Relaxed structures: CaCo2As2

Films of CaCo2As2 with (101) faces were cut to different thicknesses. Each has the bulk's composition, and bare surfaces. Indices refer to the conventional cell of the ordered crystal (I4/mmm). The in-plane lattice was held at the bulk's, and all atoms relaxed.

The (101) surface of CaCo2As2 (I4/mmm), 3.7 Å film, spin-polarized, relaxed in PBEsol (VASP):
5
Lattice="3.9533 0 0 -1.9767 5.4181 0 0 0 15.6972" pbc="T T F"
As 0 4.171 6.264
Co 1.977 3.985 7.168
Ca 0 1.442 7.849
Co 0 4.317 8.529
As 1.977 4.132 9.433

The (101) surface of CaCo2As2 (I4/mmm), 7.4 Å film, spin-polarized, relaxed in PBEsol (VASP):
10
Lattice="3.9533 0 0 -1.9767 5.4181 0 0 0 19.378" pbc="T T F"
As 0 4.444 6.45
Co 1.977 3.851 7.231
Ca 0 1.417 7.494
Co 0 4.414 8.826
As 1.977 3.402 9.388
As 1.977 0.925 9.99
Co 1.977 5.331 10.552
Ca 0 2.91 11.884
Co 1.977 0.476 12.147
As 1.977 5.301 12.928

The (101) surface of CaCo2As2 (I4/mmm), 11.0 Å film, spin-polarized, relaxed in PBEsol (VASP):
15
Lattice="3.9533 0 0 -1.9767 5.4181 0 0 0 23.0588" pbc="T T F"
As 0 4.656 6.442
Co 1.977 3.999 7.179
Ca 0 1.509 7.542
Co 0 4.493 8.821
As 1.977 3.412 9.29
As 1.977 0.907 10.14
Co 1.977 5.255 10.65
Ca 0 2.884 11.529
Co 1.977 0.514 12.409
As 1.977 4.862 12.919
As 1.977 2.357 13.768
Co 0 1.276 14.238
Ca 0 4.26 15.517
Co 1.977 1.77 15.88
As 0 1.113 16.616
